Relaxed structures: Pd6Ge2Si

The Si and Ge atoms of Pd6Ge2Si were arranged in different patterns on the sites that they share. All patterns used one cell of 18 atoms with 6 of these sites, and the atoms and the lattice relaxed.

Pd6Ge2Si (P-62m), P-62m order with 50% unlike pairs, relaxed in PBE (VASP):
{"group": "P-62m", "cell": {"a": 6.676, "c": 3.512}, "sites": [["Ge", "2c", "1/3", "2/3", 0], ["Pd", "3f", 0, 0.2576, 0], ["Pd", "3g", 0, 0.6093, 0.5], ["Si", "1b", 0, 0, 0.5]]}

Pd6Ge2Si (P-62m), P-62m order with 42% unlike pairs, relaxed in PBE (VASP):
{"group": "P-62m", "cell": {"a": 6.662, "c": 7.087}, "sites": [["Ge", "2d", "1/3", "2/3", 0.5], ["Ge", "2e", 0, 0, 0.2461], ["Pd", "3f", 0, 0.2753, 0], ["Pd", "3g", 0, 0.2654, 0.5], ["Pd", "6i", 0, 0.6056, 0.2422], ["Si", "2c", "1/3", "2/3", 0]]}
